Relaxed structures: PbSiP2

In PbSiP2, every Pb atom was replaced by Zn, Ge, Cd or Sn. Each began in the structure of PbSiP2, and the atoms and the lattice relaxed within its symmetry.

PbSiP2 (R3m), unstable to distortion according to a learned potential, relaxed in rev-vdW-DF2 (VASP):
{"group": "R3m", "cell": {"a": 3.759, "c": 25.726}, "sites": [["P", "3a", 0, 0, 0.1443], ["P", "3a", 0, 0, 0.5998], ["Pb", "3a", 0, 0, 0.9919], ["Si", "3a", 0, 0, 0.514]]}

ZnSiP2 (R3m), relaxed in rev-vdW-DF2 (VASP):
{"group": "R3m", "cell": {"a": 3.801, "c": 18.551}, "sites": [["P", "3a", 0, 0, 0.3749], ["P", "3a", 0, 0, 0.8758], ["Si", "3a", 0, 0, 0.4925], ["Zn", "3a", 0, 0, 0.0068]]}

CdSiP2 (R3m), relaxed in rev-vdW-DF2 (VASP):
{"group": "R3m", "cell": {"a": 3.942, "c": 19.722}, "sites": [["Cd", "3a", 0, 0, 0.9982], ["P", "3a", 0, 0, 0.1292], ["P", "3a", 0, 0, 0.6161], ["Si", "3a", 0, 0, 0.5065]]}

CdSiP2 (R3m), held on the lattice of PbSiP2, relaxed in rev-vdW-DF2 (VASP):
{"group": "R3m", "cell": {"a": 3.76, "c": 25.726}, "sites": [["Cd", "3a", 0, 0, 0.982], ["P", "3a", 0, 0, 0.1466], ["P", "3a", 0, 0, 0.6041], ["Si", "3a", 0, 0, 0.5174]]}
